Relaxed structures: ZrO2

In ZrO2, every Zr atom was replaced by Sn or Hf. Each began in the structure of ZrO2, and the atoms and the lattice relaxed within its symmetry.

SnO2 (Pca21), held on the lattice of ZrO2, relaxed in PBEsol (VASP):
{"group": "Pca2_1", "cell": {"a": 5.258, "b": 5.054, "c": 5.073}, "sites": [["O", "4a", 0.1621, 0.5198, 0.4697], ["O", "4a", 0.1632, 0.9814, 0.1006], ["Sn", "4a", 0.0554, 0.7502, 0.7857]]}
